Orthorhombic Mn3CoNi4 from first principles

Mn3CoNi4 was derived from Mn3FeNi4 (Cmmm; itself made from NiMn by substitution) by replacing Fe by Co.

Structure relaxed by PBE in the program VASP. Relaxed separately: the machine-learned potential MACE-MPA-0.

Computing times, on virtual CPUs of a shared server
Method | k-points | One run
PBE (VASP) | 7×7×13 | 2.8 min on 8 CPUs
MACE-MPA-0 | n/a | under 1 s on 1 CPU
One run is the wall time to compute the 8-atom cell from scratch, at fixed geometry with those k-points, plus any analysis of its bands, orbitals and charges, which differs between methods.

The density of states is a broadened average over interpolated bands, and can be 20% or more from the value at the Fermi level itself. The formation energy's elemental references include antiferromagnetic fcc Mn. The spins were started parallel, and another order may lie lower.

Property | Method and value
Formation energy (eV/atom) | PBE gives 0.000, MACE-MPA-0 gives −0.021
Spin moment per atom (μB) | PBE gives 1.84
Volume per atom (Å³) | PBE gives 11.94, MACE-MPA-0 gives 11.67
Bulk modulus (GPa) | MACE-MPA-0 gives 133
Density of states at E_F (states/eV per atom) | PBE gives 0.87

It has no band gap in PBE, and the states at the Fermi level are mainly Ni d, Mn d and Co d. In Quantum ESPRESSO, PBE gives a formation energy of 0.060 eV/atom, a spin moment per atom of 1.49 μB and a density of states at E_F of 1.39 states/eV per atom. Local-orbital LDA in the program SIESTA disagrees on the density of states at E_F, giving 1.13 states/eV per atom. The force field MEAM disagrees on the bulk modulus, giving 171 GPa.

At 0 K, MACE-MPA-0 finds no imaginary vibration in a supercell of 32 atoms.

The crystal is orthorhombic, Cmmm (No. 65), with a = 5.296 Å, b = 13.553 Å, c = 2.661 Å. Its sites are Mn 4i (0, 0.2466, 0), 2a (0, 0, 0); Co 2b (0, 1/2, 0); Ni 8q (0.257, 0.1235, 1/2).